Relaxed structures: MoNi3

In MoNi3, every Ni atom was replaced by Fe, Co, Pd or Pt. Each began in the structure of MoNi3, and the atoms and the lattice relaxed within its symmetry.

MoNi3 (P63/mmc), relaxed in PBEsol (our DFT code):
{"group": "P6_3/mmc", "cell": {"a": 5.017, "c": 4.21}, "sites": [["Mo", "2c", "1/3", "2/3", 0.25], ["Ni", "6h", 0.1667, 0.3333, 0.75]]}

MoNi3 (P63/mmc), relaxed in vdW-DF3-opt1 (Quantum ESPRESSO):
{"group": "P6_3/mmc", "cell": {"a": 5.009, "c": 4.212}, "sites": [["Mo", "2c", "1/3", "2/3", 0.25], ["Ni", "6h", 0.1664, 0.3329, 0.75]]}

MoFe3 (P63/mmc), spin-polarized, relaxed in PBEsol (our DFT code):
{"group": "P6_3/mmc", "cell": {"a": 5.053, "c": 4.047}, "sites": [["Fe", "6h", 0.1607, 0.3214, 0.75], ["Mo", "2c", "1/3", "2/3", 0.25]]}

MoFe3 (P63/mmc), spin-polarized, relaxed in r2SCAN (VASP) (doubtful):
{"group": "P6_3/mmc", "cell": {"a": 5.067, "c": 4.496}, "sites": [["Fe", "6h", 0.1651, 0.3302, 0.75], ["Mo", "2c", "1/3", "2/3", 0.25]]}

MoPd3 (P63/mmc), relaxed in PBEsol (our DFT code):
{"group": "P6_3/mmc", "cell": {"a": 5.446, "c": 4.54}, "sites": [["Mo", "2c", "1/3", "2/3", 0.25], ["Pd", "6h", 0.17, 0.3401, 0.75]]}

MoPd3 (P63/mmc), relaxed in vdW-DF3-opt1 (Quantum ESPRESSO):
{"group": "P6_3/mmc", "cell": {"a": 5.47, "c": 4.561}, "sites": [["Mo", "2c", "1/3", "2/3", 0.25], ["Pd", "6h", 0.17, 0.3401, 0.75]]}

MoPd3 (P63/mmc), relaxed in HSE06 (our DFT code):
{"group": "P6_3/mmc", "cell": {"a": 5.446, "c": 4.58}, "sites": [["Mo", "2c", "1/3", "2/3", 0.25], ["Pd", "6h", 0.1701, 0.3402, 0.75]]}

MoPt3 (P63/mmc), relaxed in PBEsol (our DFT code):
{"group": "P6_3/mmc", "cell": {"a": 5.502, "c": 4.578}, "sites": [["Mo", "2c", "1/3", "2/3", 0.25], ["Pt", "6h", 0.1711, 0.3422, 0.75]]}

MoPt3 (P63/mmc), relaxed in HSE06 (our DFT code):
{"group": "P6_3/mmc", "cell": {"a": 5.497, "c": 4.599}, "sites": [["Mo", "2c", "1/3", "2/3", 0.25], ["Pt", "6h", 0.1713, 0.3427, 0.75]]}

MoPt3 (P63/mmc), held on the lattice of MoNi3, relaxed in PBEsol (our DFT code):
{"group": "P6_3/mmc", "cell": {"a": 5.017, "c": 4.21}, "sites": [["Mo", "2c", "1/3", "2/3", 0.25], ["Pt", "6h", 0.1689, 0.3378, 0.75]]}

MoPt3 (P63/mmc), held on the lattice of MoNi3, relaxed in r2SCAN (VASP):
{"group": "P6_3/mmc", "cell": {"a": 5.03, "c": 4.235}, "sites": [["Mo", "2c", "1/3", "2/3", 0.25], ["Pt", "6h", 0.1689, 0.3378, 0.75]]}

MoPt3 (P63/mmc), held on the lattice of MoNi3, relaxed in HSE06 (our DFT code):
{"group": "P6_3/mmc", "cell": {"a": 5.001, "c": 4.238}, "sites": [["Mo", "2c", "1/3", "2/3", 0.25], ["Pt", "6h", 0.1691, 0.3382, 0.75]]}
